Relaxed structures: MoGe2

In MoGe2, one Mo atom in 9 was replaced by V, Nb or Ta. All runs used one cell of 27 atoms, in which the atoms and the lattice relaxed.

MoGe2 (I4/mmm), relaxed in r2SCAN+rVV10:
{"group": "I4/mmm", "cell": {"a": 3.309, "c": 8.171}, "sites": [["Ge", "4e", 0, 0, 0.3382], ["Mo", "2a", 0, 0, 0]]}

MoGe2 (I4/mmm), relaxed in HISS:
{"group": "I4/mmm", "cell": {"a": 3.287, "c": 8.109}, "sites": [["Ge", "4e", 0, 0, 0.3386], ["Mo", "2a", 0, 0, 0]]}

V substituting for Mo in MoGe2 (I4/mmm), 1 in 9, relaxed in r2SCAN:
{"group": "I4/mmm", "cell": {"a": 9.935, "c": 8.197}, "sites": [["Ge", "4e", 0, 0, 0.3369], ["Ge", "16m", 0.1655, 0.1655, 0.1607], ["Ge", "16n", 0, 0.333, 0.3378], ["Mo", "8h", 0.167, 0.167, 0.5], ["Mo", "8i", 0, 0.3342, 0], ["V", "2a", 0, 0, 0]]}

V substituting for Mo in MoGe2 (I4/mmm), 1 in 9, relaxed in PBEsol:
{"group": "I4/mmm", "cell": {"a": 9.874, "c": 8.182}, "sites": [["Ge", "4e", 0, 0, 0.3365], ["Ge", "16m", 0.1655, 0.1655, 0.1611], ["Ge", "16n", 0, 0.333, 0.3375], ["Mo", "8h", 0.167, 0.167, 0.5], ["Mo", "8i", 0, 0.3342, 0], ["V", "2a", 0, 0, 0]]}

V substituting for Mo in MoGe2 (I4/mmm), 1 in 9, relaxed in r2SCAN+rVV10:
{"group": "I4/mmm", "cell": {"a": 9.906, "c": 8.177}, "sites": [["Ge", "4e", 0, 0, 0.3367], ["Ge", "16m", 0.1654, 0.1654, 0.1609], ["Ge", "16n", 0, 0.333, 0.3376], ["Mo", "8h", 0.167, 0.167, 0.5], ["Mo", "8i", 0, 0.3342, 0], ["V", "2a", 0, 0, 0]]}

V substituting for Mo in MoGe2 (I4/mmm), 1 in 9, relaxed in HSE06:
{"group": "I4/mmm", "cell": {"a": 9.883, "c": 8.17}, "sites": [["Ge", "4e", 0, 0, 0.3374], ["Ge", "16m", 0.1653, 0.1653, 0.1605], ["Ge", "16n", 0, 0.333, 0.3379], ["Mo", "8h", 0.167, 0.167, 0.5], ["Mo", "8i", 0, 0.3344, 0], ["V", "2a", 0, 0, 0]]}

V substituting for Mo in MoGe2 (I4/mmm), 1 in 9, relaxed in HISS:
{"group": "I4/mmm", "cell": {"a": 9.834, "c": 8.117}, "sites": [["Ge", "4e", 0, 0, 0.3377], ["Ge", "16m", 0.1651, 0.1651, 0.1604], ["Ge", "16n", 0, 0.3331, 0.3378], ["Mo", "8h", 0.1669, 0.1669, 0.5], ["Mo", "8i", 0, 0.3345, 0], ["V", "2a", 0, 0, 0]]}

Nb substituting for Mo in MoGe2 (I4/mmm), 1 in 9, relaxed in r2SCAN:
{"group": "I4/mmm", "cell": {"a": 9.977, "c": 8.231}, "sites": [["Ge", "4e", 0, 0, 0.3391], ["Ge", "16m", 0.1679, 0.1679, 0.1622], ["Ge", "16n", 0, 0.3331, 0.3383], ["Mo", "8h", 0.1672, 0.1672, 0.5], ["Mo", "8i", 0, 0.3345, 0], ["Nb", "2a", 0, 0, 0]]}

Nb substituting for Mo in MoGe2 (I4/mmm), 1 in 9, relaxed in PBEsol:
{"group": "I4/mmm", "cell": {"a": 9.914, "c": 8.214}, "sites": [["Ge", "4e", 0, 0, 0.3386], ["Ge", "16m", 0.1678, 0.1678, 0.1625], ["Ge", "16n", 0, 0.3331, 0.3379], ["Mo", "8h", 0.1671, 0.1671, 0.5], ["Mo", "8i", 0, 0.3345, 0], ["Nb", "2a", 0, 0, 0]]}

Nb substituting for Mo in MoGe2 (I4/mmm), 1 in 9, relaxed in r2SCAN+rVV10:
{"group": "I4/mmm", "cell": {"a": 9.948, "c": 8.209}, "sites": [["Ge", "4e", 0, 0, 0.3389], ["Ge", "16m", 0.1679, 0.1679, 0.1624], ["Ge", "16n", 0, 0.3331, 0.3381], ["Mo", "8h", 0.1672, 0.1672, 0.5], ["Mo", "8i", 0, 0.3345, 0], ["Nb", "2a", 0, 0, 0]]}

Nb substituting for Mo in MoGe2 (I4/mmm), 1 in 9, relaxed in HSE06:
{"group": "I4/mmm", "cell": {"a": 9.927, "c": 8.202}, "sites": [["Ge", "4e", 0, 0, 0.3391], ["Ge", "16m", 0.1679, 0.1679, 0.162], ["Ge", "16n", 0, 0.3331, 0.3384], ["Mo", "8h", 0.1672, 0.1672, 0.5], ["Mo", "8i", 0, 0.3345, 0], ["Nb", "2a", 0, 0, 0]]}

Nb substituting for Mo in MoGe2 (I4/mmm), 1 in 9, relaxed in HISS:
{"group": "I4/mmm", "cell": {"a": 9.88, "c": 8.151}, "sites": [["Ge", "4e", 0, 0, 0.3393], ["Ge", "16m", 0.168, 0.168, 0.1621], ["Ge", "16n", 0, 0.3331, 0.3384], ["Mo", "8h", 0.1672, 0.1672, 0.5], ["Mo", "8i", 0, 0.3344, 0], ["Nb", "2a", 0, 0, 0]]}

Ta substituting for Mo in MoGe2 (I4/mmm), 1 in 9, relaxed in r2SCAN:
{"group": "I4/mmm", "cell": {"a": 9.976, "c": 8.225}, "sites": [["Ge", "4e", 0, 0, 0.3389], ["Ge", "16m", 0.1679, 0.1679, 0.1622], ["Ge", "16n", 0, 0.3331, 0.3382], ["Mo", "8h", 0.1673, 0.1673, 0.5], ["Mo", "8i", 0, 0.3345, 0], ["Ta", "2a", 0, 0, 0]]}

Ta substituting for Mo in MoGe2 (I4/mmm), 1 in 9, relaxed in PBEsol:
{"group": "I4/mmm", "cell": {"a": 9.915, "c": 8.213}, "sites": [["Ge", "4e", 0, 0, 0.3385], ["Ge", "16m", 0.1679, 0.1679, 0.1626], ["Ge", "16n", 0, 0.3331, 0.3379], ["Mo", "8h", 0.1673, 0.1673, 0.5], ["Mo", "8i", 0, 0.3345, 0], ["Ta", "2a", 0, 0, 0]]}

Ta substituting for Mo in MoGe2 (I4/mmm), 1 in 9, relaxed in r2SCAN+rVV10:
{"group": "I4/mmm", "cell": {"a": 9.947, "c": 8.204}, "sites": [["Ge", "4e", 0, 0, 0.3387], ["Ge", "16m", 0.1679, 0.1679, 0.1624], ["Ge", "16n", 0, 0.3331, 0.338], ["Mo", "8h", 0.1673, 0.1673, 0.5], ["Mo", "8i", 0, 0.3345, 0], ["Ta", "2a", 0, 0, 0]]}

Ta substituting for Mo in MoGe2 (I4/mmm), 1 in 9, relaxed in HSE06:
{"group": "I4/mmm", "cell": {"a": 9.93, "c": 8.199}, "sites": [["Ge", "4e", 0, 0, 0.3391], ["Ge", "16m", 0.1681, 0.1681, 0.1622], ["Ge", "16n", 0, 0.3331, 0.3384], ["Mo", "8h", 0.1673, 0.1673, 0.5], ["Mo", "8i", 0, 0.3345, 0], ["Ta", "2a", 0, 0, 0]]}

Ta substituting for Mo in MoGe2 (I4/mmm), 1 in 9, relaxed in HISS:
{"group": "I4/mmm", "cell": {"a": 9.882, "c": 8.148}, "sites": [["Ge", "4e", 0, 0, 0.3391], ["Ge", "16m", 0.1681, 0.1681, 0.1623], ["Ge", "16n", 0, 0.3331, 0.3384], ["Mo", "8h", 0.1673, 0.1673, 0.5], ["Mo", "8i", 0, 0.3344, 0], ["Ta", "2a", 0, 0, 0]]}
